Relaxed structures: CdZnSSe

One point defect at a time was put into CdZnSSe: S vacancy (site 3 of 4); Zn vacancy (site 2 of 4); Se vacancy (site 3 of 4). The perfect cell has 48 atoms. Its lattice was held, and the atoms relaxed.

A neutral S vacancy (site 3 of 4) in CdZnSSe (R3m), 48-atom cell, relaxed in r2SCAN:
47
Lattice="6.0767 3.5084 0 0 7.0168 0 0 -2.3389 26.9911" pbc="T T T"
Zn 0.001 0 0.029
Zn 2.026 3.508 0.03
Zn 4.05 7.017 0.029
S 0 2.339 0.736
S 4.052 2.339 0.736
S 2.026 5.847 0.741
Zn 0 2.339 3.089
Zn 4.051 2.339 3.089
Zn 2.026 5.847 3.097
S 2.026 1.175 3.809
S 4.056 4.675 3.809
S 6.072 8.184 3.809
Cd 2.026 1.165 6.368
Cd 0.004 4.68 6.368
Cd 4.047 4.68 6.368
Se 0.016 -0.009 7.541
Se 2.026 3.526 7.541
Se 4.036 7.008 7.541
Cd 0.278 -0.16 10.215
Cd 2.026 3.829 10.215
Cd 3.773 6.857 10.215
S 0 2.339 10.9
S 4.051 2.339 10.9
Cd 2.026 5.848 12.723
Cd 0.001 2.338 13.457
Cd 4.051 2.338 13.457
Se 2.026 0.99 14.359
Se 0.155 4.767 14.357
Se 3.896 4.767 14.357
Cd 2.026 1.117 17.015
Cd 0.046 4.705 17.013
Cd 4.005 4.705 17.013
Se 2.026 3.471 18.173
Se 6.043 3.527 18.173
Se 4.085 7.036 18.173
Zn 2.026 3.503 20.642
Zn 6.072 3.51 20.641
Zn 4.055 7.019 20.641
S 2.026 5.847 21.338
S 0 2.338 21.352
S 4.051 2.338 21.352
Zn 0 2.339 23.703
Zn 4.051 2.339 23.703
Zn 2.026 5.847 23.693
Se 2.026 1.168 24.546
Se 0.002 4.678 24.546
Se 4.049 4.678 24.546

A neutral S vacancy (site 3 of 4) in CdZnSSe (R3m), 48-atom cell, relaxed in PBEsol:
47
Lattice="6.0332 3.4833 0 0 6.9666 0 0 -2.3222 26.7717" pbc="T T T"
Zn 0.001 0 0.042
Zn 2.011 3.482 0.042
Zn 4.021 6.967 0.042
S -0.001 2.322 0.739
S 4.023 2.322 0.739
S 2.011 5.804 0.745
Zn 0 2.322 3.084
Zn 4.022 2.322 3.084
Zn 2.011 5.805 3.092
S 2.011 1.167 3.794
S 4.027 4.641 3.794
S 6.028 8.125 3.794
Cd 2.011 1.153 6.329
Cd 0.007 4.649 6.33
Cd 4.015 4.649 6.33
Se 0.014 -0.008 7.495
Se 2.011 3.499 7.496
Se 4.009 6.959 7.495
Cd 0.281 -0.162 10.148
Cd 2.011 3.809 10.148
Cd 3.741 6.805 10.148
S 0 2.323 10.811
S 4.022 2.323 10.811
Cd 2.011 5.806 12.571
Cd 0 2.323 13.347
Cd 4.022 2.323 13.347
Se 2.011 0.965 14.221
Se 0.17 4.743 14.221
Se 3.852 4.743 14.221
Cd 2.011 1.099 16.854
Cd 0.054 4.675 16.854
Cd 3.968 4.675 16.854
Se 2.011 3.438 18.006
Se 5.994 3.506 18.005
Se 4.061 6.989 18.005
Zn 2.011 3.478 20.464
Zn 6.029 3.486 20.464
Zn 4.027 6.969 20.464
S 0 2.322 21.167
S 4.022 2.322 21.167
S 2.011 5.805 21.15
Zn 0 2.322 23.506
Zn 4.022 2.322 23.506
Zn 2.011 5.805 23.494
Se 2.011 1.159 24.348
Se 0.002 4.645 24.348
Se 4.02 4.645 24.348

A neutral S vacancy (site 3 of 4) in CdZnSSe (R3m), 48-atom cell, relaxed in r2SCAN+D3(BJ):
47
Lattice="6.0394 3.4869 0 0 6.9738 0 0 -2.3246 26.8777" pbc="T T T"
Zn 0.001 0 0.033
Zn 2.013 3.486 0.033
Zn 4.025 6.974 0.033
S -0.001 2.325 0.734
S 4.027 2.325 0.734
S 2.013 5.811 0.74
Zn 0 2.324 3.08
Zn 4.026 2.324 3.08
Zn 2.013 5.811 3.088
S 2.013 1.168 3.794
S 4.031 4.646 3.795
S 6.035 8.133 3.795
Cd 2.013 1.155 6.341
Cd 0.006 4.652 6.342
Cd 4.02 4.652 6.342
Se 0.014 -0.008 7.522
Se 2.013 3.502 7.522
Se 4.012 6.966 7.522
Cd 0.301 -0.173 10.18
Cd 2.013 3.834 10.18
Cd 3.726 6.801 10.18
S 0 2.325 10.842
S 4.026 2.325 10.842
Cd 2.013 5.812 12.656
Cd 0 2.325 13.386
Cd 4.026 2.325 13.386
Se 2.013 0.979 14.293
Se 0.159 4.741 14.292
Se 3.867 4.741 14.292
Cd 2.013 1.11 16.934
Cd 0.046 4.676 16.932
Cd 3.98 4.676 16.932
Se 2.013 3.449 18.099
Se 6.006 3.506 18.098
Se 4.06 6.993 18.098
Zn 2.013 3.482 20.556
Zn 6.035 3.489 20.556
Zn 4.031 6.976 20.556
S 2.013 5.812 21.247
S 0 2.324 21.262
S 4.026 2.324 21.262
Zn 0 2.324 23.603
Zn 4.026 2.324 23.603
Zn 2.013 5.812 23.593
Se 2.013 1.161 24.445
Se 0.002 4.65 24.445
Se 4.024 4.65 24.445

A neutral Zn vacancy (site 2 of 4) in CdZnSSe (R3m), 48-atom cell, spin-polarized, relaxed in r2SCAN:
47
Lattice="6.0767 3.5084 0 0 7.0168 0 0 -2.3389 26.9911" pbc="T T T"
Zn 2.026 3.525 0.08
Zn 0.014 7.009 0.081
Zn 4.037 7.009 0.081
S 0 2.339 0.648
S 4.051 2.339 0.648
S 2.026 5.847 0.641
Zn 0 2.339 3.016
Zn 4.051 2.339 3.016
S 2.026 1.36 3.651
S 4.217 4.583 3.651
S 5.911 8.091 3.651
Cd 2.026 1.177 6.093
Cd 4.056 4.676 6.093
Cd 6.072 8.184 6.093
Se 0.014 -0.007 7.31
Se 2.026 3.525 7.311
Se 4.037 7.01 7.31
Cd 0.004 -0.002 9.926
Cd 2.026 3.513 9.927
Cd 4.047 7.015 9.926
S 0 2.339 10.902
S 4.051 2.339 10.902
S 2.026 5.848 10.915
Cd 0 2.338 13.407
Cd 4.051 2.338 13.407
Cd 2.026 5.847 13.42
Se 2.026 1.172 14.567
Se 4.054 4.676 14.567
Se 6.074 8.184 14.567
Cd 2.026 1.171 17.188
Cd 0 4.676 17.188
Cd 4.051 4.676 17.188
Se 0.001 -0.001 18.319
Se 2.026 3.509 18.323
Se 4.051 7.016 18.319
Zn 0 0 20.786
Zn 2.026 3.508 20.79
Zn 4.051 7.016 20.786
S 4.053 2.338 21.429
S 2.026 5.849 21.43
S 6.075 5.846 21.429
Zn 0.001 2.339 23.785
Zn 4.05 2.339 23.785
Zn 2.026 5.846 23.785
Se 2.026 1.175 24.568
Se 0.005 4.675 24.568
Se 4.046 4.675 24.568

A neutral Zn vacancy (site 2 of 4) in CdZnSSe (R3m), 48-atom cell, spin-polarized, relaxed in PBEsol (doubtful):
47
Lattice="6.0332 3.4833 0 0 6.9666 0 0 -2.3222 26.7717" pbc="T T T"
Zn 2.011 3.523 0.104
Zn 0.035 6.946 0.103
Zn 3.987 6.946 0.103
S 0 2.322 0.648
S 4.022 2.322 0.648
S 2.011 5.805 0.688
Zn 0 2.321 3.005
Zn 4.022 2.321 3.005
S 2.011 1.32 3.611
S 4.16 4.563 3.611
S 5.895 8.047 3.611
Cd 2.011 1.178 6.031
Cd 4.037 4.635 6.031
Cd 6.018 8.118 6.031
Se 0.02 -0.013 7.246
Se 2.011 3.506 7.246
Se 4.002 6.954 7.246
Cd 0.005 -0.003 9.843
Cd 2.011 3.489 9.844
Cd 4.018 6.964 9.843
S 0 2.322 10.803
S 4.022 2.322 10.803
S 2.011 5.806 10.819
Cd 0 2.323 13.287
Cd 4.022 2.323 13.287
Cd 2.011 5.806 13.302
Se 2.011 1.166 14.44
Se 4.025 4.643 14.439
Se 6.03 8.126 14.439
Cd 2.011 1.164 17.04
Cd -0.001 4.644 17.04
Cd 4.023 4.644 17.04
Se 0.001 0 18.163
Se 2.011 3.485 18.166
Se 4.021 6.967 18.163
Zn 0 0.001 20.623
Zn 2.011 3.484 20.627
Zn 4.022 6.967 20.623
S 4.024 2.322 21.252
S 2.011 5.808 21.252
S 6.032 5.805 21.252
Zn 0.002 2.324 23.6
Zn 4.02 2.324 23.6
Zn 2.011 5.804 23.6
Se 2.011 1.165 24.378
Se 0.003 4.643 24.378
Se 4.019 4.643 24.378

A neutral Zn vacancy (site 2 of 4) in CdZnSSe (R3m), 48-atom cell, spin-polarized, relaxed in r2SCAN+D3(BJ):
47
Lattice="6.0394 3.4869 0 0 6.9738 0 0 -2.3246 26.8777" pbc="T T T"
Zn 2.013 3.506 0.095
Zn 0.017 6.964 0.095
Zn 4.009 6.964 0.095
S 0 2.324 0.644
S 4.026 2.324 0.644
S 2.013 5.811 0.674
Zn 0.001 2.324 3.005
Zn 4.025 2.324 3.005
S 2.013 1.307 3.606
S 4.155 4.575 3.607
S 5.911 8.062 3.607
Cd 2.013 1.159 6.04
Cd 0.002 4.65 6.041
Cd 4.024 4.65 6.041
Se 0.008 -0.005 7.267
Se 2.013 3.495 7.267
Se 4.019 6.969 7.267
Cd 0.003 -0.001 9.868
Cd 2.013 3.49 9.869
Cd 4.023 6.972 9.868
S 0 2.325 10.853
S 4.026 2.325 10.853
S 2.013 5.812 10.862
Cd 0 2.325 13.344
Cd 4.027 2.325 13.344
Cd 2.013 5.812 13.353
Se 2.013 1.166 14.511
Se 4.028 4.648 14.511
Se 6.038 8.135 14.511
Cd 2.013 1.165 17.117
Cd 0.001 4.649 17.117
Cd 4.026 4.649 17.117
Se 0 0 18.255
Se 2.013 3.488 18.261
Se 4.026 6.974 18.255
Zn 0 0 20.712
Zn 2.013 3.487 20.719
Zn 4.026 6.974 20.712
S 4.029 2.324 21.35
S 2.013 5.815 21.35
S 6.037 5.81 21.35
Zn 4.027 2.324 23.697
Zn 2.013 5.813 23.697
Zn 6.038 5.811 23.697
Se 2.013 1.17 24.478
Se 0.007 4.645 24.478
Se 4.02 4.645 24.478

A neutral Se vacancy (site 3 of 4) in CdZnSSe (R3m), 48-atom cell, relaxed in r2SCAN:
47
Lattice="6.0767 3.5084 0 0 7.0168 0 0 -2.3389 26.9911" pbc="T T T"
S 0 2.339 0.627
S 4.051 2.339 0.626
S 2.026 5.847 0.627
Zn 0 2.339 2.99
Zn 4.051 2.339 2.989
Zn 2.026 5.847 2.99
S 2.026 1.169 3.668
S 0 4.678 3.668
S 4.051 4.678 3.668
Cd 2.028 1.169 6.233
Cd 4.051 4.68 6.233
Cd 6.075 8.185 6.233
Se 0 0 7.369
Se 2.026 3.509 7.369
Se 4.051 7.017 7.376
Cd 0 0 10.038
Cd 2.026 3.509 10.038
Cd 4.051 7.017 10.048
S 0.003 2.337 10.991
S 4.051 2.343 10.991
S 2.022 5.845 10.991
Cd 4.051 2.31 13.545
Cd 2.05 5.862 13.545
Cd 6.052 5.862 13.545
Se 2.019 1.174 14.692
Se 0.007 4.682 14.692
Se 4.051 4.67 14.692
Cd 2.527 0.88 17.345
Cd 4.051 5.257 17.345
Cd 5.575 7.896 17.345
Se 0 0 18.098
Se 2.026 3.508 18.098
Zn 0 0 20.49
Zn 2.026 3.508 20.49
Zn 4.051 7.017 20.98
S 4.051 2.325 21.29
S 2.038 5.854 21.29
S 6.064 5.854 21.29
Zn 0.011 2.332 23.651
Zn 4.051 2.352 23.651
Zn 2.015 5.841 23.651
Se 2.029 1.167 24.467
Se 4.051 4.682 24.467
Se 6.073 8.184 24.467
Zn 2.025 1.17 26.95
Zn 0.001 4.678 26.95
Zn 4.051 4.677 26.95

A neutral Se vacancy (site 3 of 4) in CdZnSSe (R3m), 48-atom cell, relaxed in PBEsol:
47
Lattice="6.0332 3.4833 0 0 6.9666 0 0 -2.3222 26.7717" pbc="T T T"
S 0 2.321 0.625
S 4.022 2.322 0.623
S 2.011 5.805 0.625
Zn 0 2.321 2.977
Zn 4.022 2.321 2.975
Zn 2.011 5.805 2.977
S 2.011 1.16 3.649
S 0 4.644 3.649
S 4.022 4.644 3.649
Cd 2.013 1.16 6.188
Cd 4.022 4.646 6.188
Cd 6.031 8.126 6.188
Se 0 0 7.321
Se 2.011 3.483 7.321
Se 4.022 6.966 7.327
Cd 0 0.001 9.967
Cd 2.011 3.484 9.967
Cd 4.022 6.967 9.976
S 0.004 2.321 10.91
S 4.022 2.327 10.91
S 2.007 5.804 10.91
Cd 4.022 2.288 13.437
Cd 2.042 5.824 13.438
Cd 6.003 5.824 13.438
Se 2.001 1.168 14.581
Se 4.022 4.634 14.582
Se 0.01 4.651 14.581
Cd 2.513 0.872 17.212
Cd 4.022 5.225 17.212
Cd 5.531 7.839 17.212
Se 0 0.001 17.928
Se 2.011 3.484 17.928
Zn 0 0 20.318
Zn 2.011 3.483 20.318
Zn 4.022 6.967 20.746
S 4.022 2.313 21.096
S 2.019 5.81 21.096
S 6.025 5.81 21.096
Zn 0.006 2.318 23.444
Zn 4.022 2.329 23.444
Zn 2.005 5.802 23.444
Se 2.013 1.16 24.262
Se 4.022 4.646 24.262
Se 6.032 8.126 24.262
Zn 2.01 1.161 26.732
Zn 0.001 4.644 26.732
Zn 4.022 4.643 26.733

A neutral Se vacancy (site 3 of 4) in CdZnSSe (R3m), 48-atom cell, relaxed in r2SCAN+D3(BJ):
47
Lattice="6.0394 3.4869 0 0 6.9738 0 0 -2.3246 26.8777" pbc="T T T"
S 0 2.324 0.617
S 4.026 2.324 0.616
S 2.013 5.811 0.617
Zn 0 2.324 2.971
Zn 4.026 2.324 2.97
Zn 2.013 5.811 2.971
S 2.014 1.162 3.647
S 0 4.648 3.647
S 4.026 4.649 3.647
Cd 2.015 1.16 6.199
Cd 4.026 4.651 6.199
Cd 6.037 8.134 6.199
Se 0 -0.001 7.344
Se 2.013 3.486 7.344
Se 4.026 6.973 7.352
Cd 0 0 9.999
Cd 2.013 3.487 9.999
Cd 4.026 6.974 10.01
S 0.004 2.323 10.959
S 4.026 2.329 10.959
S 2.009 5.81 10.959
Cd 4.026 2.294 13.5
Cd 2.04 5.828 13.5
Cd 6.012 5.828 13.5
Se 2.004 1.168 14.656
Se 4.026 4.64 14.656
Se 0.009 4.655 14.656
Cd 2.518 0.871 17.297
Cd 4.026 5.233 17.296
Cd 5.534 7.845 17.297
Se 0 0 18.019
Se 2.013 3.487 18.019
Zn 0 0 20.405
Zn 2.013 3.487 20.405
Zn 4.026 6.974 20.836
S 4.026 2.312 21.188
S 2.024 5.818 21.188
S 6.029 5.818 21.188
Zn 0.008 2.32 23.539
Zn 4.026 2.333 23.539
Zn 2.005 5.807 23.539
Se 2.015 1.161 24.356
Se 4.026 4.651 24.356
Se 6.037 8.135 24.356
Zn 2.012 1.162 26.828
Zn 0.001 4.649 26.828
Zn 4.026 4.648 26.828
